Relaxed structures: Li2AuBi

In Li2AuBi, every Li atom was replaced by Ag, In or Hg. Each began in the structure of Li2AuBi, and the atoms and the lattice relaxed within its symmetry.

Li2AuBi (F-43m), unstable to distortion according to a learned potential, relaxed in PBE (VASP):
{"group": "F-43m", "cell": {"a": 6.798}, "sites": [["Au", "4c", 0.25, 0.25, 0.25], ["Bi", "4a", 0, 0, 0], ["Li", "4b", 0, 0, 0.5], ["Li", "4d", 0.25, 0.25, 0.75]]}

Ag2AuBi (F-43m), unstable to distortion according to a learned potential, relaxed in PBEsol (GPAW):
{"group": "F-43m", "cell": {"a": 6.839}, "sites": [["Ag", "4b", 0, 0, 0.5], ["Ag", "4d", 0.25, 0.25, 0.75], ["Au", "4c", 0.25, 0.25, 0.25], ["Bi", "4a", 0, 0, 0]]}

In2AuBi (F-43m), unstable to distortion according to a learned potential, relaxed in PBEsol (GPAW):
{"group": "F-43m", "cell": {"a": 7.302}, "sites": [["Au", "4c", 0.25, 0.25, 0.25], ["Bi", "4a", 0, 0, 0], ["In", "4b", 0, 0, 0.5], ["In", "4d", 0.25, 0.25, 0.75]]}

Hg2AuBi (F-43m), unstable to distortion according to a learned potential, relaxed in PBEsol (GPAW):
{"group": "F-43m", "cell": {"a": 7.164}, "sites": [["Au", "4c", 0.25, 0.25, 0.25], ["Bi", "4a", 0, 0, 0], ["Hg", "4b", 0, 0, 0.5], ["Hg", "4d", 0.25, 0.25, 0.75]]}

In2AuBi (F-43m), held on the lattice of Li2AuBi, relaxed in PBE (VASP):
{"group": "F-43m", "cell": {"a": 6.798}, "sites": [["Au", "4c", 0.25, 0.25, 0.25], ["Bi", "4a", 0, 0, 0], ["In", "4b", 0, 0, 0.5], ["In", "4d", 0.25, 0.25, 0.75]]}

In2AuBi (F-43m), held on the lattice of Li2AuBi, relaxed in PBEsol (GPAW):
{"group": "F-43m", "cell": {"a": 6.706}, "sites": [["Au", "4c", 0.25, 0.25, 0.25], ["Bi", "4a", 0, 0, 0], ["In", "4b", 0, 0, 0.5], ["In", "4d", 0.25, 0.25, 0.75]]}

In2AuBi (F-43m), held on the lattice of Li2AuBi, relaxed in r2SCAN (VASP):
{"group": "F-43m", "cell": {"a": 6.733}, "sites": [["Au", "4c", 0.25, 0.25, 0.25], ["Bi", "4a", 0, 0, 0], ["In", "4b", 0, 0, 0.5], ["In", "4d", 0.25, 0.25, 0.75]]}
